Relaxed structures: CaYPd6

One point defect at a time was put into CaYPd6: Y vacancy; Ca-on-Y antisite. The perfect cell has 48 atoms. Its lattice was held, and the atoms relaxed.

CaYPd6 (P-6m2), relaxed in r2SCAN:
{"group": "P-6m2", "cell": {"a": 5.853, "c": 4.664}, "sites": [["Ca", "1a", 0, 0, 0], ["Pd", "3j", 0.0102, 0.5051, 0], ["Pd", "3k", 0.1723, 0.3446, 0.5], ["Y", "1f", "2/3", "1/3", 0.5]]}

CaYPd6 (P-6m2), relaxed in PBEsol:
{"group": "P-6m2", "cell": {"a": 5.795, "c": 4.625}, "sites": [["Ca", "1a", 0, 0, 0], ["Pd", "3j", 0.0105, 0.5052, 0], ["Pd", "3k", 0.1724, 0.3447, 0.5], ["Y", "1f", "2/3", "1/3", 0.5]]}

A neutral Y vacancy in CaYPd6 (P-6m2), 48-atom cell, relaxed in r2SCAN:
{"group": "P-62m", "cell": {"a": 10.138, "c": 9.328}, "sites": [["Ca", "6i", 0, 0.3336, 0.2502], ["Pd", "3f", 0, 0.5048, 0], ["Pd", "3g", 0, 0.5083, 0.5], ["Pd", "6i", 0, 0.8374, 0.2564], ["Pd", "6j", 0.1587, 0.8264, 0], ["Pd", "6k", 0.1594, 0.8319, 0.5], ["Pd", "12l", 0.1603, 0.6688, 0.2502], ["Y", "1a", 0, 0, 0], ["Y", "2c", "1/3", "2/3", 0], ["Y", "2d", "1/3", "2/3", 0.5]]}

A neutral Y vacancy in CaYPd6 (P-6m2), 48-atom cell, relaxed in PBEsol:
{"group": "P-62m", "cell": {"a": 10.036, "c": 9.249}, "sites": [["Ca", "6i", 0, 0.3341, 0.25], ["Pd", "3f", 0, 0.5052, 0], ["Pd", "3g", 0, 0.5092, 0.5], ["Pd", "6i", 0, 0.8373, 0.2567], ["Pd", "6j", 0.1587, 0.8267, 0], ["Pd", "6k", 0.1588, 0.8327, 0.5], ["Pd", "12l", 0.1601, 0.6692, 0.2504], ["Y", "1a", 0, 0, 0], ["Y", "2c", "1/3", "2/3", 0], ["Y", "2d", "1/3", "2/3", 0.5]]}

A neutral Ca-on-Y antisite in CaYPd6 (P-6m2), 48-atom cell, relaxed in r2SCAN:
{"group": "P-62m", "cell": {"a": 10.138, "c": 9.328}, "sites": [["Ca", "1b", 0, 0, 0.5], ["Ca", "6i", 0, 0.3324, 0.2504], ["Pd", "3f", 0, 0.5046, 0], ["Pd", "3g", 0, 0.5045, 0.5], ["Pd", "6i", 0, 0.8277, 0.2487], ["Pd", "6j", 0.1611, 0.8271, 0], ["Pd", "6k", 0.1612, 0.826, 0.5], ["Pd", "12l", 0.1613, 0.6661, 0.2497], ["Y", "1a", 0, 0, 0], ["Y", "2c", "1/3", "2/3", 0], ["Y", "2d", "1/3", "2/3", 0.5]]}

A neutral Ca-on-Y antisite in CaYPd6 (P-6m2), 48-atom cell, relaxed in PBEsol:
{"group": "P-62m", "cell": {"a": 10.036, "c": 9.249}, "sites": [["Ca", "1b", 0, 0, 0.5], ["Ca", "6i", 0, 0.3324, 0.2503], ["Pd", "3f", 0, 0.5048, 0], ["Pd", "3g", 0, 0.5047, 0.5], ["Pd", "6i", 0, 0.8276, 0.2489], ["Pd", "6j", 0.161, 0.827, 0], ["Pd", "6k", 0.1609, 0.826, 0.5], ["Pd", "12l", 0.1611, 0.6662, 0.2498], ["Y", "1a", 0, 0, 0], ["Y", "2c", "1/3", "2/3", 0], ["Y", "2d", "1/3", "2/3", 0.5]]}
